Trigonal Ti3Nb3Pb2 from first principles

This crystal was derived from Nb3Pt (Pm-3n) by making a 1 + 1 superlattice of Nb and Ta (111) planes, then replacing Ta by Ti, then replacing Pt by Pb.

Structure relaxed by r2SCAN in the program VASP. Also run on that structure: the hybrid HSE06 (VASP) and PBEsol+SOC (VASP). Relaxed separately: PBEsol (VASP).

Computing times, on virtual CPUs of a shared Intel Xeon server
Method | k-points | One run
r2SCAN (VASP) | 7×7×7 | 4.6 min on 6 CPUs
PBEsol (VASP) | 7×7×7 | 4.8 min on 2 CPUs
PBEsol+SOC (VASP) | 7×7×7 | 5.4 min on 12 CPUs
revTPSS (VASP) | 7×7×7 | 8.9 min on 16 CPUs
MS0 (VASP) | 7×7×7 | 9.7 min on 16 CPUs
HSE06 (VASP) | 6×6×6 | 81 min on 16 CPUs
One run is the wall time to compute the 8-atom cell from scratch, at fixed geometry with those k-points, plus any analysis of its bands, orbitals and charges, which differs between methods. HSE06 (VASP) takes its exact exchange from every second k-point along each axis.

r2SCAN tends to overstate a metal's moments. Optical values are for the mean permittivity over polarisations, from direct transitions, broadened by 0.1 eV or more, and lack excitons, local fields and phonons. They have a k-mesh of their own (10×10×10), which can leave them a few per cent off. Free electrons have Gaussian fillings of 0.2 eV here, and an assumed damping of 0.1 eV. In tests on known metals, the reflectance of orange or red light was typically 5 points off, but up to 30 in coloured ones such as copper and gold. In tests on known crystals, the index and extinction at 193 nm were typically 0.1 off, and at times 0.6. HSE06 tends to make a metal's bands too wide and its moments too large, so a GGA is often nearer to measurement. The spins were started parallel, and another order may lie lower.

The crystal is trigonal (R32). Its primitive cell in POSCAR format:
Ti3Nb3Pb2
1.0
3.7577 2.1695 3.0817
3.7577 -2.1695 -3.0817
0 4.339 -3.0817
Ti Nb Pb
3 3 2
Direct
0.5114 0.75 0.0114
0.9886 0.4886 0.75
0.25 0.0114 0.4886
0.5113 0.25 0.0113
0.9887 0.4887 0.25
0.75 0.0113 0.4887
0.0106 0.9894 0.9894
0.4894 0.5106 0.5106

Property | r2SCAN | HSE06 | PBEsol | PBEsol+SOC
Formation energy (eV/atom) | −0.068 | n/a | −0.036 | n/a
Spin moment per atom (μB) | 0.28 | 0.43 | 0.03 | 0.08
Volume per atom (Å³) | 18.84 | n/a | 18.26 | n/a
Reflectance at 589 nm (%) | 56.8 | n/a | 56.3 | n/a
Refractive index at 589 nm | 3.29 | n/a | 3.22 | n/a
Extinction coefficient at 193 nm | 2.35 | n/a | 2.48 | n/a

It has no band gap in r2SCAN, and the states at the Fermi level are mainly Ti d and Nb d. It has none in HSE06 either.

At 0 K, the machine-learned potential PET-OMat-S finds no imaginary vibration in a supercell of 64 atoms.